Relaxed structures: Ga2AlAsSb2

A uniaxial stress strained Ga2AlAsSb2 along [0001]. Positive strain is tensile. Indices refer to the conventional cell of the ordered crystal (P3m1). The atoms and the rest of the lattice relaxed, so that the only stress is the imposed one.

Ga2AlAsSb2 (P3m1), relaxed in LDA (VASP):
{"group": "P3m1", "cell": {"a": 4.2, "c": 10.311}, "sites": [["Al", "1a", 0, 0, 0.0008], ["As", "1b", "1/3", "2/3", 0.583], ["Ga", "1b", "1/3", "2/3", 0.3473], ["Ga", "1c", "2/3", "1/3", 0.6531], ["Sb", "1a", 0, 0, 0.2576], ["Sb", "1c", "2/3", "1/3", 0.908]]}

Ga2AlAsSb2 (P3m1), relaxed in BEEF-vdW (VASP):
{"group": "P3m1", "cell": {"a": 4.32, "c": 10.579}, "sites": [["Al", "1a", 0, 0, 0.0003], ["As", "1b", "1/3", "2/3", 0.5825], ["Ga", "1b", "1/3", "2/3", 0.3458], ["Ga", "1c", "2/3", "1/3", 0.6546], ["Sb", "1a", 0, 0, 0.2557], ["Sb", "1c", "2/3", "1/3", 0.911]]}

Ga2AlAsSb2 (P3m1), +0.75% uniaxial strain along [0001], relaxed in r2SCAN (our DFT code):
{"group": "P3m1", "cell": {"a": 4.237, "c": 10.485}, "sites": [["Al", "1a", 0, 0, 0.0009], ["As", "1b", "1/3", "2/3", 0.5821], ["Ga", "1b", "1/3", "2/3", 0.3471], ["Ga", "1c", "2/3", "1/3", 0.6542], ["Sb", "1a", 0, 0, 0.2566], ["Sb", "1c", "2/3", "1/3", 0.909]]}

Ga2AlAsSb2 (P3m1), +0.75% uniaxial strain along [0001], relaxed in PBEsol (our DFT code):
{"group": "P3m1", "cell": {"a": 4.224, "c": 10.459}, "sites": [["Al", "1a", 0, 0, 0.0011], ["As", "1b", "1/3", "2/3", 0.5826], ["Ga", "1b", "1/3", "2/3", 0.3474], ["Ga", "1c", "2/3", "1/3", 0.6538], ["Sb", "1a", 0, 0, 0.2566], ["Sb", "1c", "2/3", "1/3", 0.9084]]}

Ga2AlAsSb2 (P3m1), +0.75% uniaxial strain along [0001], relaxed in LDA (VASP):
{"group": "P3m1", "cell": {"a": 4.193, "c": 10.389}, "sites": [["Al", "1a", 0, 0, 0.0013], ["As", "1b", "1/3", "2/3", 0.5826], ["Ga", "1b", "1/3", "2/3", 0.3478], ["Ga", "1c", "2/3", "1/3", 0.6535], ["Sb", "1a", 0, 0, 0.2573], ["Sb", "1c", "2/3", "1/3", 0.9076]]}

Ga2AlAsSb2 (P3m1), +0.75% uniaxial strain along [0001], relaxed in BEEF-vdW (VASP):
{"group": "P3m1", "cell": {"a": 4.314, "c": 10.658}, "sites": [["Al", "1a", 0, 0, 0.0007], ["As", "1b", "1/3", "2/3", 0.5821], ["Ga", "1b", "1/3", "2/3", 0.3462], ["Ga", "1c", "2/3", "1/3", 0.6549], ["Sb", "1a", 0, 0, 0.2554], ["Sb", "1c", "2/3", "1/3", 0.9107]]}

Ga2AlAsSb2 (P3m1), +0.75% uniaxial strain along [0001], relaxed in LAK (VASP):
{"group": "P3m1", "cell": {"a": 4.311, "c": 10.673}, "sites": [["Al", "1a", 0, 0, 0.0009], ["As", "1b", "1/3", "2/3", 0.5814], ["Ga", "1b", "1/3", "2/3", 0.3461], ["Ga", "1c", "2/3", "1/3", 0.6553], ["Sb", "1a", 0, 0, 0.2555], ["Sb", "1c", "2/3", "1/3", 0.9108]]}

Ga2AlAsSb2 (P3m1), +0.75% uniaxial strain along [0001], relaxed in HSE06 (our DFT code):
{"group": "P3m1", "cell": {"a": 4.239, "c": 10.491}, "sites": [["Al", "1a", 0, 0, 0.001], ["As", "1b", "1/3", "2/3", 0.5823], ["Ga", "1b", "1/3", "2/3", 0.3466], ["Ga", "1c", "2/3", "1/3", 0.6546], ["Sb", "1a", 0, 0, 0.2561], ["Sb", "1c", "2/3", "1/3", 0.9094]]}

Ga2AlAsSb2 (P3m1), +1.5% uniaxial strain along [0001], relaxed in r2SCAN (our DFT code):
{"group": "P3m1", "cell": {"a": 4.232, "c": 10.563}, "sites": [["Al", "1a", 0, 0, 0.0013], ["As", "1b", "1/3", "2/3", 0.5817], ["Ga", "1b", "1/3", "2/3", 0.3475], ["Ga", "1c", "2/3", "1/3", 0.6545], ["Sb", "1a", 0, 0, 0.2563], ["Sb", "1c", "2/3", "1/3", 0.9086]]}

Ga2AlAsSb2 (P3m1), +1.5% uniaxial strain along [0001], relaxed in PBEsol (our DFT code):
{"group": "P3m1", "cell": {"a": 4.217, "c": 10.537}, "sites": [["Al", "1a", 0, 0, 0.0015], ["As", "1b", "1/3", "2/3", 0.5821], ["Ga", "1b", "1/3", "2/3", 0.3479], ["Ga", "1c", "2/3", "1/3", 0.6542], ["Sb", "1a", 0, 0, 0.2563], ["Sb", "1c", "2/3", "1/3", 0.908]]}

Ga2AlAsSb2 (P3m1), +1.5% uniaxial strain along [0001], relaxed in LDA (VASP):
{"group": "P3m1", "cell": {"a": 4.186, "c": 10.466}, "sites": [["Al", "1a", 0, 0, 0.0017], ["As", "1b", "1/3", "2/3", 0.5821], ["Ga", "1b", "1/3", "2/3", 0.3482], ["Ga", "1c", "2/3", "1/3", 0.6538], ["Sb", "1a", 0, 0, 0.257], ["Sb", "1c", "2/3", "1/3", 0.9072]]}

Ga2AlAsSb2 (P3m1), +1.5% uniaxial strain along [0001], relaxed in BEEF-vdW (VASP):
{"group": "P3m1", "cell": {"a": 4.308, "c": 10.737}, "sites": [["Al", "1a", 0, 0, 0.0011], ["As", "1b", "1/3", "2/3", 0.5817], ["Ga", "1b", "1/3", "2/3", 0.3467], ["Ga", "1c", "2/3", "1/3", 0.6551], ["Sb", "1a", 0, 0, 0.2551], ["Sb", "1c", "2/3", "1/3", 0.9103]]}

Ga2AlAsSb2 (P3m1), +1.5% uniaxial strain along [0001], relaxed in LAK (VASP):
{"group": "P3m1", "cell": {"a": 4.306, "c": 10.753}, "sites": [["Al", "1a", 0, 0, 0.0014], ["As", "1b", "1/3", "2/3", 0.5811], ["Ga", "1b", "1/3", "2/3", 0.3467], ["Ga", "1c", "2/3", "1/3", 0.655], ["Sb", "1a", 0, 0, 0.2555], ["Sb", "1c", "2/3", "1/3", 0.9103]]}

Ga2AlAsSb2 (P3m1), +1.5% uniaxial strain along [0001], relaxed in HSE06 (our DFT code):
{"group": "P3m1", "cell": {"a": 4.233, "c": 10.569}, "sites": [["Al", "1a", 0, 0, 0.0014], ["As", "1b", "1/3", "2/3", 0.5818], ["Ga", "1b", "1/3", "2/3", 0.347], ["Ga", "1c", "2/3", "1/3", 0.6549], ["Sb", "1a", 0, 0, 0.2558], ["Sb", "1c", "2/3", "1/3", 0.9091]]}

Ga2AlAsSb2 (P3m1), +2.25% uniaxial strain along [0001], relaxed in r2SCAN (our DFT code):
{"group": "P3m1", "cell": {"a": 4.226, "c": 10.641}, "sites": [["Al", "1a", 0, 0, 0.0016], ["As", "1b", "1/3", "2/3", 0.5813], ["Ga", "1b", "1/3", "2/3", 0.3479], ["Ga", "1c", "2/3", "1/3", 0.6548], ["Sb", "1a", 0, 0, 0.256], ["Sb", "1c", "2/3", "1/3", 0.9083]]}

Ga2AlAsSb2 (P3m1), +2.25% uniaxial strain along [0001], relaxed in PBEsol (our DFT code):
{"group": "P3m1", "cell": {"a": 4.211, "c": 10.614}, "sites": [["Al", "1a", 0, 0, 0.0019], ["As", "1b", "1/3", "2/3", 0.5817], ["Ga", "1b", "1/3", "2/3", 0.3483], ["Ga", "1c", "2/3", "1/3", 0.6545], ["Sb", "1a", 0, 0, 0.256], ["Sb", "1c", "2/3", "1/3", 0.9076]]}

Ga2AlAsSb2 (P3m1), +2.25% uniaxial strain along [0001], relaxed in LDA (VASP):
{"group": "P3m1", "cell": {"a": 4.18, "c": 10.544}, "sites": [["Al", "1a", 0, 0, 0.0021], ["As", "1b", "1/3", "2/3", 0.5817], ["Ga", "1b", "1/3", "2/3", 0.3487], ["Ga", "1c", "2/3", "1/3", 0.6541], ["Sb", "1a", 0, 0, 0.2567], ["Sb", "1c", "2/3", "1/3", 0.9068]]}

Ga2AlAsSb2 (P3m1), +2.25% uniaxial strain along [0001], relaxed in BEEF-vdW (VASP):
{"group": "P3m1", "cell": {"a": 4.303, "c": 10.817}, "sites": [["Al", "1a", 0, 0, 0.0015], ["As", "1b", "1/3", "2/3", 0.5813], ["Ga", "1b", "1/3", "2/3", 0.3471], ["Ga", "1c", "2/3", "1/3", 0.6553], ["Sb", "1a", 0, 0, 0.2548], ["Sb", "1c", "2/3", "1/3", 0.91]]}

Ga2AlAsSb2 (P3m1), +2.25% uniaxial strain along [0001], relaxed in LAK (VASP):
{"group": "P3m1", "cell": {"a": 4.301, "c": 10.832}, "sites": [["Al", "1a", 0, 0, 0.0021], ["As", "1b", "1/3", "2/3", 0.5807], ["Ga", "1b", "1/3", "2/3", 0.347], ["Ga", "1c", "2/3", "1/3", 0.6546], ["Sb", "1a", 0, 0, 0.2556], ["Sb", "1c", "2/3", "1/3", 0.9101]]}

Ga2AlAsSb2 (P3m1), +2.25% uniaxial strain along [0001], relaxed in HSE06 (our DFT code):
{"group": "P3m1", "cell": {"a": 4.228, "c": 10.647}, "sites": [["Al", "1a", 0, 0, 0.0017], ["As", "1b", "1/3", "2/3", 0.5815], ["Ga", "1b", "1/3", "2/3", 0.3474], ["Ga", "1c", "2/3", "1/3", 0.6552], ["Sb", "1a", 0, 0, 0.2555], ["Sb", "1c", "2/3", "1/3", 0.9087]]}

Ga2AlAsSb2 (P3m1), +2.25% uniaxial strain along [0001], other dimensions held, relaxed in r2SCAN (our DFT code):
{"group": "P3m1", "cell": {"a": 4.244, "c": 10.641}, "sites": [["Al", "1a", 0, 0, 0.0014], ["As", "1b", "1/3", "2/3", 0.5814], ["Ga", "1b", "1/3", "2/3", 0.3476], ["Ga", "1c", "2/3", "1/3", 0.6548], ["Sb", "1a", 0, 0, 0.2562], ["Sb", "1c", "2/3", "1/3", 0.9086]]}

Ga2AlAsSb2 (P3m1), +2.25% uniaxial strain along [0001], other dimensions held, relaxed in PBEsol (our DFT code):
{"group": "P3m1", "cell": {"a": 4.23, "c": 10.614}, "sites": [["Al", "1a", 0, 0, 0.0016], ["As", "1b", "1/3", "2/3", 0.5818], ["Ga", "1b", "1/3", "2/3", 0.348], ["Ga", "1c", "2/3", "1/3", 0.6544], ["Sb", "1a", 0, 0, 0.2562], ["Sb", "1c", "2/3", "1/3", 0.908]]}

Ga2AlAsSb2 (P3m1), +2.25% uniaxial strain along [0001], other dimensions held, relaxed in LDA (VASP):
{"group": "P3m1", "cell": {"a": 4.2, "c": 10.544}, "sites": [["Al", "1a", 0, 0, 0.0018], ["As", "1b", "1/3", "2/3", 0.5818], ["Ga", "1b", "1/3", "2/3", 0.3483], ["Ga", "1c", "2/3", "1/3", 0.654], ["Sb", "1a", 0, 0, 0.2569], ["Sb", "1c", "2/3", "1/3", 0.9072]]}

Ga2AlAsSb2 (P3m1), +2.25% uniaxial strain along [0001], other dimensions held, relaxed in BEEF-vdW (VASP):
{"group": "P3m1", "cell": {"a": 4.32, "c": 10.817}, "sites": [["Al", "1a", 0, 0, 0.0013], ["As", "1b", "1/3", "2/3", 0.5813], ["Ga", "1b", "1/3", "2/3", 0.3468], ["Ga", "1c", "2/3", "1/3", 0.6553], ["Sb", "1a", 0, 0, 0.255], ["Sb", "1c", "2/3", "1/3", 0.9103]]}

Ga2AlAsSb2 (P3m1), +2.25% uniaxial strain along [0001], other dimensions held, relaxed in LAK (VASP):
{"group": "P3m1", "cell": {"a": 4.315, "c": 10.832}, "sites": [["Al", "1a", 0, 0, 0.0019], ["As", "1b", "1/3", "2/3", 0.5808], ["Ga", "1b", "1/3", "2/3", 0.3468], ["Ga", "1c", "2/3", "1/3", 0.6545], ["Sb", "1a", 0, 0, 0.2558], ["Sb", "1c", "2/3", "1/3", 0.9103]]}

Ga2AlAsSb2 (P3m1), +2.25% uniaxial strain along [0001], other dimensions held, relaxed in HSE06 (our DFT code):
{"group": "P3m1", "cell": {"a": 4.245, "c": 10.647}, "sites": [["Al", "1a", 0, 0, 0.0015], ["As", "1b", "1/3", "2/3", 0.5815], ["Ga", "1b", "1/3", "2/3", 0.3472], ["Ga", "1c", "2/3", "1/3", 0.6551], ["Sb", "1a", 0, 0, 0.2557], ["Sb", "1c", "2/3", "1/3", 0.909]]}
